Crystal record: AlW2C2 (Immm)

AlW2C2 was derived from ZrNb2C2 (Immm) by replacing Zr by Ti, then replacing Nb by W, then replacing Ti by Al.

Method
r2SCAN: meta-GGA DFT (our DFT code), gave the structure
PBEsol: plane-wave DFT (our DFT code), relaxed for itself
RPA@r2SCAN: random-phase approximation (VASP), at the r2SCAN geometry
SevenNet-l3i5: machine-learned potential, relaxed for itself

Computing times, on virtual CPUs of a shared AMD EPYC server
Method | k-points | One run
r2SCAN (our DFT code) | 14×14×14 | 93 s on 1 CPU
PBEsol (our DFT code) | 14×14×14 | 68 s on 1 CPU
HSE06 (our DFT code) | 11×11×11 | 42 s on 6 CPUs
HSE12s+SOC (our DFT code) | 11×11×11 | 1.8 min on 16 CPUs
RPA@r2SCAN (VASP) | n/a | not given
SevenNet-l3i5 | n/a | under 1 s on 1 CPU
One run is the wall time to compute the 5-atom cell from scratch, at fixed geometry with those k-points, plus any analysis of its bands, orbitals and charges, which differs between methods. The RPA's time for a cell covers about twenty starts of its program, on the primitive cell and several k-meshes, which count as one run.

The formation energy's elemental references include diamond-cubic C. The RPA's numerical error is about 5 meV per atom in a crystal with a clear gap and 15 in one without, or at times three times that, so it doesn't resolve smaller differences. The density of states is a broadened average over interpolated bands, and can be 20% or more from the value at the Fermi level itself.

Structure
Orthorhombic, Immm (No. 71), with a = 2.930 Å, b = 4.167 Å, c = 9.386 Å
C 4j (1/2, 0, 0.156)
Al 2a (0, 0, 0)
W 4i (0, 0, 0.328)

Properties
Property | r2SCAN | PBEsol | RPA@r2SCAN | SevenNet-l3i5
Formation energy (eV/atom) | 0.126 | 0.116 | 0.129 | 0.133
Volume per atom (Å³) | 11.46 | 11.37 | n/a | 11.75
Bulk modulus (GPa) | n/a | 259 | n/a | 246
Density of states at E_F (states/eV per atom) | 0.30 | 0.32 | n/a | n/a
Shear modulus (GPa) | n/a | 128 | n/a | 71
Debye temperature from elasticity (K) | n/a | 477 | n/a | 363
Highest phonon at Γ (cm⁻¹) | 701 | 712 | n/a | 657

It has no band gap in r2SCAN, and the states at the Fermi level are mainly W d and C p. It has none in HSE06 or HSE12s+SOC either.

Stability
At 0 K, r2SCAN finds no imaginary vibration at the zone centre. In r2SCAN it is unstable against its elements.